Relaxed structures: SrPbF4

Films of SrPbF4 with (11-20) faces were cut to different thicknesses. Each has the bulk's composition, and bare surfaces. Indices refer to the conventional cell of the ordered crystal (R-3m). On the cubic axes of the simpler crystal in which Sr and Pb aren't told apart, (11-20) is of the type {110}. The in-plane lattice was held at the bulk's, and all atoms relaxed.

The (11-20) surface of SrPbF4 (R-3m), 4.2 Å film, relaxed in PBE (Quantum ESPRESSO):
12
Lattice="7.2491 -0.0007 0 -2.4249 6.8461 0 0 0 15.097" pbc="T T F"
F 3.686 2.379 6.412
F 1.139 4.466 6.412
Pb -1.212 3.423 6.607
F 5.987 0.783 6.738
F -1.163 6.063 6.738
Sr 3.625 0 6.944
Sr 2.412 3.423 8.153
F 0.049 2.64 8.359
F 4.775 4.206 8.359
Pb 0 0 8.49
F 2.351 1.043 8.686
F 2.473 5.802 8.686

The (11-20) surface of SrPbF4 (R-3m), 6.3 Å film, relaxed in PBE (Quantum ESPRESSO):
18
Lattice="7.2491 -0.0007 0 -2.4249 6.8461 0 0 0 17.1941" pbc="T T F"
F 5.947 0.893 6.593
F 3.684 2.493 6.621
Pb -1.212 3.423 6.587
F 1.14 4.353 6.621
F -1.123 5.952 6.593
Sr 3.625 0 6.672
Pb 0 0 8.597
F 2.426 0.883 8.597
F -0.079 2.66 8.597
Sr 2.412 3.423 8.597
F 4.903 4.186 8.597
F 2.398 5.962 8.597
Sr 3.625 0 10.522
F 5.947 0.893 10.601
F 3.684 2.493 10.573
Pb -1.212 3.423 10.608
F 1.14 4.353 10.573
F -1.123 5.952 10.601

The (11-20) surface of SrPbF4 (R-3m), 8.4 Å film, relaxed in PBE (Quantum ESPRESSO):
24
Lattice="7.2491 -0.0007 0 -2.4249 6.8461 0 0 0 19.2911" pbc="T T F"
F 5.952 0.804 6.534
F -1.128 6.041 6.534
F 3.676 2.438 6.589
Pb -1.212 3.423 6.575
F 1.148 4.407 6.589
Sr 3.625 0 6.76
Pb 0 0 8.38
F -0.023 2.578 8.406
F 4.847 4.267 8.406
Sr 2.412 3.423 8.468
F 2.419 0.851 8.695
F 2.406 5.995 8.695
F 3.618 2.571 10.596
F 1.206 4.274 10.596
Sr 3.625 0 10.823
F 6.06 0.844 10.885
Pb -1.212 3.423 10.911
F -1.235 6.002 10.885
Sr 2.412 3.423 12.531
Pb 0 0 12.716
F 2.36 0.984 12.703
F 2.464 5.861 12.703
F 0.084 2.618 12.757
F 4.74 4.227 12.757
